Magnetic moments of Mn4Fe8GeSi3 (R3m)

The starting structure is Materials Project mp-1222120.

Method
VASP relaxed the atoms and the lattice in PBE, with PBE PAW potentials (Si, Mn_pv, Fe_pv, Ge_d), a 520 eV cutoff, Gaussian smearing of 0.1 eV and 8×8×8 k-points along the computed cell's own vectors. The spins are collinear and spin–orbit coupling is left out, so no moment has an orbital part. An atom's moment is the part within a sphere round it, so the atoms' moments needn't add up to the cell's. In a test, such moments on V to Ni lay typically 0.2 to 0.4 μB from measured ordered moments. In a test, a search of spin orders like the one below ended with antiparallel spins for three in four known antiferromagnets, and with parallel ones for seven in eight ferromagnets.

Computing times, on virtual CPUs of a shared Intel Xeon server
Method | k-points | Work | Runs | Total CPU time
PBE (VASP) | 8×8×8 | 1 cell of 16 atoms, relaxed | 7 | 17 h
A total includes any relaxation, mostly from another method's geometry, and further runs for band edges, spin states, other properties or references, whose cells and meshes can differ.

The relaxed crystal lies within 0.1 Å of the higher symmetry R-3m. In a test of crystals so near a higher symmetry, about one in twenty had stopped over 1 meV per atom short of its minimum. The PBE formation energy is against the pure elements, each relaxed by the same method, and has no fitted corrections. In a test on known compounds, such values lay typically 0.05 eV per atom from measured enthalpies, and over 0.18 in one case of ten. It doesn't show whether the crystal is stable against other compounds.

Structure
The crystal is trigonal, R3m (No. 160, hexagonal axes), with a = 3.966 Å, c = 38.924 Å. These and the sites are of the conventional cell, and the computed one has 16 atoms.

Element | Site | Position | Spin moment in PBE (μB)
Si | 3a | 0, 0, 0.2505 | 0.00
Si | 3a | 0, 0, 0 | 0.00
Si | 3a | 0, 0, 0.7493 | −0.01
Mn | 3a | 0, 0, 0.3748 | 2.52
Mn | 3a | 0, 0, 0.6254 | −2.52
Mn | 3a | 0, 0, 0.1246 | 2.49
Mn | 3a | 0, 0, 0.8753 | 2.55
Fe | 3a | 0, 0, 0.0623 | 0.29
Fe | 3a | 0, 0, 0.3132 | −0.48
Fe | 3a | 0, 0, 0.8107 | 0.46
Fe | 3a | 0, 0, 0.5648 | 0.45
Fe | 3a | 0, 0, 0.4358 | 0.07
Fe | 3a | 0, 0, 0.6869 | 0.42
Fe | 3a | 0, 0, 0.1888 | 0.64
Fe | 3a | 0, 0, 0.9374 | −0.57
Ge | 3a | 0, 0, 0.5001 | −0.04

Results
Net spin moment of the 16-atom cell: PBE gives 6.27 μB
Formation energy: PBE gives −0.279 eV/atom
Volume: PBE gives 11.05 Å³ per atom

In PBE the state given has antiparallel spins that don't cancel, and no gap or one of under 0.1 eV. Its spins started with sizes of 4 μB on Mn and 3 μB on some of the Fe. The crystal was first relaxed from a start with parallel spins, and two other patterns of signs were then tried at that geometry. The lower lay 3 meV per atom of Fe or Mn below the first state, so it was relaxed in its turn and is the one given. The first had parallel spins, with a net moment of 12.01 μB for this cell. So small a difference leaves the true order open. The relaxation kept the symmetry of the atoms and their starting spins. Any distortions of under 0.02 Å were then averaged out. The crystal started in the space group R-3m and ended in R3m. That change may belong to this one state at 0 K, and need not be seen in a sample.